Relaxed structures: MnPtSb

Films of MnPtSb with (110) faces were cut to different thicknesses. Each has the bulk's composition, and bare surfaces. The in-plane lattice was held at the bulk's, and all atoms relaxed.

The (110) surface of MnPtSb (F-43m), 4.4 Å film, spin-polarized, relaxed in PBE (VASP):
6
Lattice="6.2279 0 0 0 4.4038 0 0 0 15.2026" pbc="T T F"
Sb 3.056 2.202 6.324
Pt 1.503 0 6.7
Mn 0.111 2.202 6.674
Mn 3.225 0 8.529
Pt 4.617 2.202 8.502
Sb 6.17 0 8.878

The (110) surface of MnPtSb (F-43m), 6.6 Å film, spin-polarized, relaxed in PBE (VASP):
9
Lattice="6.2279 0 0 0 4.4038 0 0 0 17.4051" pbc="T T F"
Sb 3.154 2.202 6.316
Mn 0.074 2.202 6.641
Pt 1.557 0 6.672
Mn 3.104 0 8.703
Sb 6.1 0 8.703
Pt 4.58 2.202 8.703
Pt 1.557 0 10.733
Mn 0.074 2.202 10.764
Sb 3.154 2.202 11.089

The (110) surface of MnPtSb (F-43m), 8.8 Å film, spin-polarized, relaxed in PBE (VASP):
12
Lattice="6.2279 0 0 0 4.4038 0 0 0 19.6077" pbc="T T F"
Sb 3.166 2.202 6.305
Pt 1.601 0 6.693
Mn 0.11 2.202 6.665
Mn 3.086 0 8.739
Sb 6.137 0 8.716
Pt 4.584 2.202 8.685
Pt 1.47 0 10.923
Sb 3.023 2.202 10.892
Mn 6.2 2.202 10.868
Mn 3.224 0 12.943
Pt 4.715 2.202 12.915
Sb 0.052 0 13.303

The (110) surface of MnPtSb (F-43m), 11.0 Å film, spin-polarized, relaxed in PBE (VASP):
15
Lattice="6.2279 0 0 0 4.4038 0 0 0 21.8102" pbc="T T F"
Sb 3.193 2.202 6.307
Mn 0.121 2.202 6.648
Pt 1.611 0 6.678
Mn 3.099 0 8.732
Sb 6.151 0 8.699
Pt 4.615 2.202 8.7
Pt 1.468 0 10.905
Sb 3.055 2.202 10.905
Mn 6.163 2.202 10.905
Mn 3.099 0 13.078
Sb 6.151 0 13.112
Pt 4.615 2.202 13.11
Pt 1.611 0 15.132
Mn 0.121 2.202 15.162
Sb 3.193 2.202 15.504
